Trigonal Na5CuSb2 from first principles

This crystal was built from K5CuSb2 (R-3m) by replacing K by Na.

How was it computed?
The geometry is from PBEsol (VASP, 500 eV cutoff) under symmetry constraints. Single-point runs followed with r2SCAN (GPAW). Values from the machine-learned potential SevenNet-0 and PBE+D3(BJ) (GPAW) follow a separate relaxation.

Computing times, on virtual CPUs of a shared server
Method | k-points | One run
PBEsol (VASP) | 5×5×5 | not given
PBE+D3(BJ) (GPAW) | 5×5×5 | 3.3 min on 2 CPUs
r2SCAN (GPAW) | 5×5×5 | 9.9 min on 4 CPUs
SevenNet-0 | n/a | under 1 s on 1 CPU
One run is the wall time to compute the 8-atom cell from scratch, at fixed geometry with those k-points, plus any analysis of its bands, orbitals and charges, which differs between methods.

In PBEsol, the conduction edge lies off the points of symmetry and was only roughly located, which at times puts the electron mass 10% or more off.

Where are the atoms?
{"space_group": "R-3m (No. 166, hexagonal axes)", "abc_angstrom": [5.275, 5.275, 26.102], "angles": [90, 90, 120], "sites": [["Na", "3b", 0, 0, 0.5], ["Na", "6c", 0, 0, 0.3723], ["Na", "6c", 0, 0, 0.219], ["Cu", "3a", 0, 0, 0], ["Sb", "6c", 0, 0, 0.0938]]}

What does the calculation predict?
Property | Method and value
Band gap (eV) | PBEsol gives 0.44, r2SCAN gives 0.74, PBE+D3(BJ) gives 0.43
Formation energy (eV/atom) | PBEsol gives −0.315, SevenNet-0 gives −0.353
Volume per atom (Å³) | PBEsol gives 26.21, SevenNet-0 gives 26.42, PBE+D3(BJ) gives 25.20
Bulk modulus (GPa) | SevenNet-0 gives 20
Harmonic-mean electron mass (m_e) | PBEsol gives 0.471
Harmonic-mean hole mass (m_e) | PBEsol gives 0.42

In PBEsol the gap is indirect; the valence edge is mainly Sb p and Cu d.

What is known of its stability?
At 0 K, PBEsol finds no imaginary vibration at the zone centre, though SevenNet-0 finds a vibration that is very soft or unstable.